Computed properties of HfCoCuAl (Pmm2)

HfCoCuAl was modelled from TiCoCuAl (Pmm2; itself made from TiAl by substitution) by replacing Ti by Hf.

Structure relaxed by r2SCAN in the program VASP. Relaxed separately: PBEsol (Quantum ESPRESSO) and optB86b-vdW (VASP).

Computing times, on virtual CPUs of a shared Intel Xeon server
Method | k-points | One run
r2SCAN (VASP) | 15×10×8 | not given
PBEsol (Quantum ESPRESSO) | 15×10×8 | 1.7 min on 8 CPUs
optB86b-vdW (VASP) | 15×10×8 | not given
SCAN (VASP) | 15×10×8 | not given
One run is the wall time to compute the 4-atom cell from scratch, at fixed geometry with those k-points, plus any analysis of its bands, orbitals and charges, which differs between methods.

The properties listed below are for a state with no moment on Co. The Fermi velocity is from interpolated bands, which at times puts it 10 to 20% too low. The density of states is a broadened average over interpolated bands, and can be 20% or more from the value at the Fermi level itself.

Method | Formation energy (eV/atom) | Volume per atom (Å³) | Density of states at E_F (states/eV per atom) | Mean Fermi velocity (10⁵ m/s)
r2SCAN | −0.099 | 14.28 | 0.64 | 3.8
PBEsol | −0.153 | 14.09 | 0.68 | 3.7
optB86b-vdW | −0.171 | 14.40 | 0.69 | 3.7

It has no band gap in r2SCAN, and the states at the Fermi level are mainly Co d and Hf d. The machine-learned potential MACE-MPA-0 has no result, as it relaxes the crystal to another structure.

The crystal is orthorhombic (Pmm2). Its primitive cell in extended XYZ format, in Å:
4
Lattice="2.8249 0 0 0 3.7463 0 0 0 5.3987" pbc="T T T"
Al 0 0 2.405
Hf 1.412 1.873 4.139
Co 1.412 1.873 1.496
Cu 0 0 0.058